Relaxed structures: NaLiTa2S6

Hydrostatic pressure was applied to NaLiTa2S6. The atoms and the lattice relaxed at each pressure.

NaLiTa2S6 (R32), at 5 GPa, relaxed in PBEsol (VASP):
{"group": "R32", "cell": {"a": 6.417, "c": 15.743}, "sites": [["Li", "3a", 0, 0, 0], ["Na", "3b", 0, 0, 0.5], ["S", "9d", 0, 0.6315, 0], ["S", "9e", 0, 0.4048, 0.5], ["Ta", "6c", 0, 0, 0.2514]]}

NaLiTa2S6 (R32), at 10 GPa, relaxed in PBEsol (VASP):
{"group": "R32", "cell": {"a": 6.35, "c": 15.34}, "sites": [["Li", "3a", 0, 0, 0], ["Na", "3b", 0, 0, 0.5], ["S", "9d", 0, 0.6379, 0], ["S", "9e", 0, 0.3999, 0.5], ["Ta", "6c", 0, 0, 0.252]]}

NaLiTa2S6 (R32), at 15 GPa, relaxed in PBEsol (VASP):
{"group": "R32", "cell": {"a": 6.299, "c": 14.969}, "sites": [["Li", "3a", 0, 0, 0], ["Na", "3b", 0, 0, 0.5], ["S", "9d", 0, 0.643, 0], ["S", "9e", 0, 0.3958, 0.5], ["Ta", "6c", 0, 0, 0.2525]]}

NaLiTa2S6 (R32), at 20 GPa, relaxed in PBEsol (VASP):
{"group": "R32", "cell": {"a": 6.263, "c": 14.59}, "sites": [["Li", "3a", 0, 0, 0], ["Na", "3b", 0, 0, 0.5], ["S", "9d", 0, 0.647, 0], ["S", "9e", 0, 0.3921, 0.5], ["Ta", "6c", 0, 0, 0.2529]]}
